Crystal record: Fe9In2GeC3 (P-3m1)

Fe9In2GeC3 was built from Mn3SnC (Pm-3m) by replacing Mn by Fe, then replacing Sn by In, then replacing 33.3% of the In by Ge in an ordered pattern.

Method
PBEsol: plane-wave DFT (VASP), gave the structure
MACE-MPA-0: machine-learned potential, relaxed for itself
LAK: meta-GGA DFT (VASP), at the PBEsol geometry

Computing times, on virtual CPUs of a shared server
Method | k-points | One run
PBEsol (VASP) | 7×7×5 | 2.4 min on 16 CPUs
LAK (VASP) | 7×7×5 | 4.5 min on 16 CPUs
MACE-MPA-0 | n/a | under 1 s on 1 CPU
One run is the wall time to compute the 15-atom cell from scratch, at fixed geometry with those k-points, plus any analysis of its bands, orbitals and charges, which differs between methods.

The density of states is a broadened average over interpolated bands, and can be 20% or more from the value at the Fermi level itself. The formation energy's elemental references include diamond-cubic C. The spins were started parallel, and another order may lie lower.

Structure
data_Fe9In2GeC3
_symmetry_space_group_name_H-M 'P-3m1'
_symmetry_Int_Tables_number 164
_cell_length_a 5.367
_cell_length_b 5.367
_cell_length_c 6.486
_cell_angle_alpha 90
_cell_angle_beta 90
_cell_angle_gamma 120
loop_
_atom_site_label
_atom_site_fract_x
_atom_site_fract_y
_atom_site_fract_z
C1 0.3333 0.6667 0.1669
C2 0 0 0.5
Fe1 0 0.5 0
Fe2 0.1603 0.3207 0.3199
Ge1 0 0 0
In1 0.6667 0.3333 0.3435

Properties
Property | Method and value
Formation energy (eV/atom) | PBEsol gives −0.035, MACE-MPA-0 gives 0.053
Spin moment per atom (μB) | PBEsol gives 0.56, LAK gives 1.26
Volume per atom (Å³) | PBEsol gives 10.79, MACE-MPA-0 gives 11.42
Bulk modulus (GPa) | MACE-MPA-0 gives 212
Density of states within 0.4 eV of E_F (states/eV per atom) | PBEsol gives 1.04, LAK gives 0.62

It has no band gap in PBEsol, and the states at the Fermi level are mainly Fe d.

Stability
At 0 K, MACE-MPA-0 finds it unstable, with imaginary vibration at the zone centre (down to 35i cm⁻¹). Its PBEsol energy of mixing from Fe3InC and Fe3GeC in the Pm-3m structure is +4 meV/atom.